Computed properties of Ag2ZnSnH8 (P3m1)

Ag2ZnSnH8 was built from Ag2ZnGeH8 (P3m1; itself made from LiBH4 by substitution) by replacing Ge by Sn.

We optimised the atoms and lattice with plane-wave r2SCAN in VASP, keeping the symmetry. For comparison we relaxed it with PBE (Quantum ESPRESSO) and the machine-learned potential PET-MAD-S 1.6.

Computing times, on virtual CPUs of a shared server
Method | k-points | One run
r2SCAN (VASP) | 7×7×3 | not given
r2SCAN (GPAW) | 7×7×3 | 5.9 min on 8 CPUs
PBE (Quantum ESPRESSO) | 7×7×3 | not given
MS2 (VASP) | 7×7×3 | not given
PET-MAD-S 1.6 | n/a | under 1 s on 1 CPU
One run is the wall time to compute the 12-atom cell from scratch, at fixed geometry with those k-points, plus any analysis of its bands, orbitals and charges, which differs between methods.

A machine-learned potential finds that this structure, once disturbed, distorts and gains at least 164 meV per atom. The density of states is a broadened average over interpolated bands, and can be 20% or more from the value at the Fermi level itself.

The crystal is trigonal (P3m1). Its primitive cell in fractional coordinates:
a, b, c = 4.753, 4.753, 9.109 Å; α, β, γ = 90°, 90°, 120°
H 0.3333 0.6667 0.3712
H 0.6667 0.3333 0.8082
H 0.1465 0.2929 0.6039
H 0.7071 0.8535 0.6039
H 0.1465 0.8535 0.6039
H 0.8557 0.7115 0.0835
H 0.2885 0.1443 0.0835
H 0.8557 0.1443 0.0835
Zn 0.3333 0.6667 0.5617
Sn 0.6667 0.3333 0.9994
Ag 0.3333 0.6667 0.1866
Ag 0.6667 0.3333 0.6008

At 0 K, PET-MAD-S 1.6 finds it unstable, with imaginary vibration at the zone centre (down to 1018i cm⁻¹). In r2SCAN it is unstable against its elements.

Property | r2SCAN | PBE | PET-MAD-S 1.6
Formation energy (eV/atom) | 0.480 | 0.464 | 0.487
Volume per atom (Å³) | 14.85 | 15.36 | 14.45
Density of states within 0.4 eV of E_F (states/eV per atom) | 0.09 | 0.10 | n/a

It has no band gap in r2SCAN.